Relaxed structures: SnS

Hydrostatic pressure was applied to SnS. The atoms and the lattice relaxed at each pressure.

SnS (Pnma), relaxed in optB88-vdW (VASP):
{"group": "Pnma", "cell": {"a": 11.413, "b": 4.039, "c": 4.363}, "sites": [["S", "4c", 0.1485, 0.75, 0.5285], ["Sn", "4c", 0.1208, 0.25, 0.1229]]}

SnS (Pnma), at 1 GPa, relaxed in r2SCAN (our DFT code):
{"group": "Pnma", "cell": {"a": 11.184, "b": 3.951, "c": 4.455}, "sites": [["S", "4c", 0.1502, 0.75, 0.5148], ["Sn", "4c", 0.1188, 0.25, 0.1299]]}

SnS (Pnma), at 1 GPa, relaxed in PBEsol (our DFT code):
{"group": "Pnma", "cell": {"a": 11.019, "b": 3.972, "c": 4.18}, "sites": [["S", "4c", 0.1459, 0.75, 0.5249], ["Sn", "4c", 0.118, 0.25, 0.1035]]}

SnS (Pnma), at 1 GPa, relaxed in optB88-vdW (VASP):
{"group": "Pnma", "cell": {"a": 11.297, "b": 4.027, "c": 4.293}, "sites": [["S", "4c", 0.1474, 0.75, 0.5285], ["Sn", "4c", 0.1196, 0.25, 0.1147]]}

SnS (Pnma), at 1 GPa, relaxed in r2SCAN+rVV10 (our DFT code):
{"group": "Pnma", "cell": {"a": 11.08, "b": 3.95, "c": 4.362}, "sites": [["S", "4c", 0.1489, 0.75, 0.5167], ["Sn", "4c", 0.1175, 0.25, 0.1227]]}

SnS (Pnma), at 2 GPa, relaxed in r2SCAN (our DFT code):
{"group": "Pnma", "cell": {"a": 11.084, "b": 3.945, "c": 4.375}, "sites": [["S", "4c", 0.1491, 0.75, 0.5162], ["Sn", "4c", 0.1176, 0.25, 0.1241]]}

SnS (Pnma), at 2 GPa, relaxed in PBEsol (our DFT code):
{"group": "Pnma", "cell": {"a": 10.953, "b": 3.961, "c": 4.13}, "sites": [["S", "4c", 0.1452, 0.75, 0.5247], ["Sn", "4c", 0.1176, 0.25, 0.0967]]}

SnS (Pnma), at 2 GPa, relaxed in optB88-vdW (VASP):
{"group": "Pnma", "cell": {"a": 11.205, "b": 4.016, "c": 4.234}, "sites": [["S", "4c", 0.1466, 0.75, 0.5284], ["Sn", "4c", 0.1188, 0.25, 0.1079]]}

SnS (Pnma), at 2 GPa, relaxed in r2SCAN+rVV10 (our DFT code):
{"group": "Pnma", "cell": {"a": 11.002, "b": 3.942, "c": 4.296}, "sites": [["S", "4c", 0.1481, 0.75, 0.5178], ["Sn", "4c", 0.1167, 0.25, 0.1172]]}

SnS (Pnma), at 4 GPa, relaxed in r2SCAN (our DFT code):
{"group": "Pnma", "cell": {"a": 10.942, "b": 3.928, "c": 4.253}, "sites": [["S", "4c", 0.1478, 0.75, 0.5181], ["Sn", "4c", 0.1162, 0.25, 0.1133]]}

SnS (Pnma), at 4 GPa, relaxed in PBEsol (our DFT code):
{"group": "Pnma", "cell": {"a": 10.834, "b": 3.939, "c": 4.053}, "sites": [["S", "4c", 0.144, 0.75, 0.5232], ["Sn", "4c", 0.1171, 0.25, 0.0836]]}

SnS (Pnma), at 4 GPa, relaxed in optB88-vdW (VASP):
{"group": "Pnma", "cell": {"a": 11.062, "b": 3.994, "c": 4.142}, "sites": [["S", "4c", 0.1454, 0.75, 0.5268], ["Sn", "4c", 0.1178, 0.25, 0.0943]]}

SnS (Pnma), at 4 GPa, relaxed in r2SCAN+rVV10 (our DFT code):
{"group": "Pnma", "cell": {"a": 10.886, "b": 3.924, "c": 4.191}, "sites": [["S", "4c", 0.147, 0.75, 0.5191], ["Sn", "4c", 0.1158, 0.25, 0.1065]]}
